Relaxed structures: Nb4N5

Films of Nb4N5 with (001) faces were cut to different thicknesses. Each has the bulk's composition, and bare surfaces. The in-plane lattice was held at the bulk's, and all atoms relaxed.

The (001) surface of Nb4N5 (I4/m), 4.3 Å film, relaxed in PBE (GPAW):
18
Lattice="6.8778 0 0 0 6.8778 0 0 0 15.1449" pbc="T T F"
N 0 0 6.273
N 2.79 1.286 6.446
N 5.592 2.79 6.446
N 1.286 4.088 6.446
N 4.088 5.592 6.446
Nb 4.837 0.802 6.631
Nb 0.802 2.041 6.631
Nb 6.075 4.837 6.631
Nb 2.041 6.075 6.631
Nb 2.636 1.398 8.514
Nb 5.48 2.636 8.514
Nb 1.398 4.241 8.514
Nb 4.241 5.48 8.514
N 4.724 0.649 8.699
N 0.649 2.153 8.699
N 6.229 4.724 8.699
N 2.153 6.229 8.699
N 3.439 3.439 8.871

The (001) surface of Nb4N5 (I4/m), 6.4 Å film, relaxed in PBE (GPAW):
27
Lattice="6.8778 0 0 0 6.8778 0 0 0 17.2898" pbc="T T F"
N 0 0 6.263
N 2.787 1.261 6.464
N 5.617 2.787 6.464
N 1.261 4.091 6.464
N 4.091 5.617 6.464
Nb 4.868 0.777 6.652
Nb 0.777 2.01 6.652
Nb 6.101 4.868 6.652
Nb 2.01 6.101 6.652
N 4.833 0.674 8.645
Nb 2.784 1.501 8.645
N 0.674 2.045 8.645
Nb 5.377 2.784 8.645
N 3.439 3.439 8.645
Nb 1.501 4.094 8.645
N 6.204 4.833 8.645
Nb 4.094 5.377 8.645
N 2.045 6.204 8.645
Nb 4.868 0.777 10.637
Nb 0.777 2.01 10.637
Nb 6.101 4.868 10.637
Nb 2.01 6.101 10.637
N 2.787 1.261 10.826
N 5.617 2.787 10.826
N 1.261 4.091 10.826
N 4.091 5.617 10.826
N 0 0 11.027

The (001) surface of Nb4N5 (I4/m), 8.6 Å film, relaxed in PBE (GPAW):
36
Lattice="6.8778 0 0 0 6.8778 0 0 0 19.4347" pbc="T T F"
N 0 0 6.284
N 2.766 1.287 6.44
N 5.591 2.766 6.44
N 1.287 4.112 6.44
N 4.112 5.591 6.44
Nb 4.824 0.808 6.618
Nb 0.808 2.054 6.618
Nb 6.07 4.824 6.618
Nb 2.054 6.07 6.618
N 4.762 0.639 8.633
Nb 2.749 1.505 8.607
N 0.639 2.116 8.633
Nb 5.373 2.749 8.607
Nb 1.505 4.128 8.607
N 6.239 4.762 8.633
Nb 4.128 5.373 8.607
N 2.116 6.239 8.633
N 3.439 3.439 8.661
N 0 0 10.774
Nb 4.944 0.689 10.828
N 2.8 1.323 10.802
Nb 0.689 1.934 10.828
N 5.555 2.8 10.802
N 1.323 4.078 10.802
Nb 6.188 4.944 10.828
N 4.078 5.555 10.802
Nb 1.934 6.188 10.828
Nb 2.631 1.385 12.817
Nb 5.493 2.631 12.817
Nb 1.385 4.247 12.817
Nb 4.247 5.493 12.817
N 4.726 0.673 12.995
N 0.673 2.152 12.995
N 6.205 4.726 12.995
N 2.152 6.205 12.995
N 3.439 3.439 13.15
